Relaxed structures: Ni3Fe

One point defect at a time was put into Ni3Fe: Fe vacancy; B interstitial; H interstitial. The perfect cell has 32 atoms. Its lattice was held, and the atoms relaxed.

A neutral Fe vacancy in Ni3Fe (Pm-3m), 32-atom cell, spin-polarized, relaxed in PBE (VASP):
{"group": "Pm-3m", "cell": {"a": 7.085}, "sites": [["Fe", "1b", 0.5, 0.5, 0.5], ["Fe", "3c", 0, 0.5, 0.5], ["Fe", "3d", 0, 0, 0.5], ["Ni", "12i", 0, 0.2481, 0.2481], ["Ni", "12j", 0.2497, 0.2497, 0.5]]}

A neutral B interstitial in Ni3Fe (Pm-3m), 32-atom cell, spin-polarized, relaxed in PBE (VASP):
{"group": "Pm-3m", "cell": {"a": 7.085}, "sites": [["B", "1a", 0, 0, 0], ["Fe", "8g", 0.2524, 0.2524, 0.2524], ["Ni", "6e", 0, 0, 0.2686], ["Ni", "6f", 0.2507, 0.5, 0.5], ["Ni", "12h", 0, 0.254, 0.5]]}

A neutral H interstitial in Ni3Fe (Pm-3m), 32-atom cell, spin-polarized, relaxed in PBE (VASP):
{"group": "Pm-3m", "cell": {"a": 7.085}, "sites": [["Fe", "8g", 0.2514, 0.2514, 0.2514], ["H", "1a", 0, 0, 0], ["Ni", "6e", 0, 0, 0.2543], ["Ni", "6f", 0.2501, 0.5, 0.5], ["Ni", "12h", 0, 0.2506, 0.5]]}
